Nb2Mo2SSe7 (P3m1)

Nb2Mo2SSe7 was built from W2Mo2SSe7 (P3m1; itself made from MoSe2 by substitution) by replacing W by Nb.

PBE+D3(BJ): plane-wave DFT (VASP), gave the structure

Computing times, on virtual CPUs of a shared server
Method | k-points | One run
PBE+D3(BJ) (VASP) | 11×11×1 | 3.4 min on 2 CPUs
r2SCAN+rVV10 (VASP) | 11×11×1 | 28 min on 4 CPUs
One run is the wall time to compute the 12-atom cell from scratch, at fixed geometry with those k-points, plus any analysis of its bands, orbitals and charges, which differs between methods.

The density of states is a broadened average over interpolated bands, and can be 20% or more from the value at the Fermi level itself. The formation energy's elemental references include the S8 molecule.

The crystal is trigonal (P3m1). Its primitive cell in POSCAR format:
Nb2Mo2SSe7
1.0
3.3307 0 0
-1.6653 2.8845 0
0 0 25.0894
S Se Mo Nb
1 7 2 2
Direct
0 0 0.0614
0.6667 0.3333 0.442
0 0 0.1873
0.6667 0.3333 0.3053
0.6667 0.3333 0.9457
0 0 0.6918
0.6667 0.3333 0.8089
0 0 0.5599
0.6667 0.3333 0.1206
0.6667 0.3333 0.6259
0 0 0.3737
0 0 0.8773

Method | Formation energy (eV/atom) | Volume per atom (Å³) | Density of states within 0.4 eV of E_F (states/eV per atom)
PBE+D3(BJ) | −0.784 | 20.09 | 0.39

It has no band gap in PBE+D3(BJ), and the states at the Fermi level are mainly Nb d and Se p. The tight-binding model GFN1-xTB disagrees on the density of states within 0.4 eV of E_F, giving 0.54 states/eV per atom.